Relaxed structures: Ga2Al5P4Sb3

In Ga2Al5P4Sb3, every Sb atom was replaced by As or Bi. Each began in the structure of Ga2Al5P4Sb3, and the atoms and the lattice relaxed within its symmetry.

Ga2Al5P4Sb3 (R3m), relaxed in PBEsol:
{"group": "R3m", "cell": {"a": 4.062, "c": 70.024}, "sites": [["Al", "3a", 0, 0, 0.1376], ["Al", "3a", 0, 0, 0.2868], ["Al", "3a", 0, 0, 0.4272], ["Al", "3a", 0, 0, 0.7166], ["Al", "3a", 0, 0, 0.8573], ["Ga", "3a", 0, 0, 0.0062], ["Ga", "3a", 0, 0, 0.5675], ["P", "3a", 0, 0, 0.1038], ["P", "3a", 0, 0, 0.3933], ["P", "3a", 0, 0, 0.5339], ["P", "3a", 0, 0, 0.6828], ["Sb", "3a", 0, 0, 0.249], ["Sb", "3a", 0, 0, 0.8195], ["Sb", "3a", 0, 0, 0.9685]]}

Ga2Al5P4As3 (R3m), relaxed in r2SCAN:
{"group": "R3m", "cell": {"a": 3.93, "c": 67.399}, "sites": [["Al", "3a", 0, 0, 0.1414], ["Al", "3a", 0, 0, 0.2861], ["Al", "3a", 0, 0, 0.4282], ["Al", "3a", 0, 0, 0.7149], ["Al", "3a", 0, 0, 0.8573], ["As", "3a", 0, 0, 0.2497], ["As", "3a", 0, 0, 0.8208], ["As", "3a", 0, 0, 0.9654], ["Ga", "3a", 0, 0, 0.0018], ["Ga", "3a", 0, 0, 0.5703], ["P", "3a", 0, 0, 0.1062], ["P", "3a", 0, 0, 0.3929], ["P", "3a", 0, 0, 0.5351], ["P", "3a", 0, 0, 0.6798]]}

Ga2Al5P4As3 (R3m), relaxed in PBEsol:
{"group": "R3m", "cell": {"a": 3.925, "c": 67.312}, "sites": [["Al", "3a", 0, 0, 0.1413], ["Al", "3a", 0, 0, 0.2862], ["Al", "3a", 0, 0, 0.4281], ["Al", "3a", 0, 0, 0.715], ["Al", "3a", 0, 0, 0.8573], ["As", "3a", 0, 0, 0.2497], ["As", "3a", 0, 0, 0.8208], ["As", "3a", 0, 0, 0.9655], ["Ga", "3a", 0, 0, 0.0019], ["Ga", "3a", 0, 0, 0.5702], ["P", "3a", 0, 0, 0.1061], ["P", "3a", 0, 0, 0.3929], ["P", "3a", 0, 0, 0.5351], ["P", "3a", 0, 0, 0.6798]]}

Ga2Al5P4As3 (R3m), held on the lattice of Ga2Al5P4Sb3, relaxed in r2SCAN:
{"group": "R3m", "cell": {"a": 4.074, "c": 70.178}, "sites": [["Al", "3a", 0, 0, 0.1428], ["Al", "3a", 0, 0, 0.285], ["Al", "3a", 0, 0, 0.5718], ["Al", "3a", 0, 0, 0.7138], ["Al", "3a", 0, 0, 0.8586], ["As", "3a", 0, 0, 0.0347], ["As", "3a", 0, 0, 0.1793], ["As", "3a", 0, 0, 0.7503], ["Ga", "3a", 0, 0, 0.4298], ["Ga", "3a", 0, 0, 0.9982], ["P", "3a", 0, 0, 0.32], ["P", "3a", 0, 0, 0.4649], ["P", "3a", 0, 0, 0.6069], ["P", "3a", 0, 0, 0.8937]]}

Ga2Al5P4As3 (R3m), held on the lattice of Ga2Al5P4Sb3, relaxed in PBEsol:
{"group": "R3m", "cell": {"a": 4.063, "c": 70.002}, "sites": [["Al", "3a", 0, 0, 0.1428], ["Al", "3a", 0, 0, 0.285], ["Al", "3a", 0, 0, 0.5719], ["Al", "3a", 0, 0, 0.7138], ["Al", "3a", 0, 0, 0.8587], ["As", "3a", 0, 0, 0.0346], ["As", "3a", 0, 0, 0.1793], ["As", "3a", 0, 0, 0.7504], ["Ga", "3a", 0, 0, 0.4298], ["Ga", "3a", 0, 0, 0.9981], ["P", "3a", 0, 0, 0.32], ["P", "3a", 0, 0, 0.4649], ["P", "3a", 0, 0, 0.607], ["P", "3a", 0, 0, 0.8938]]}
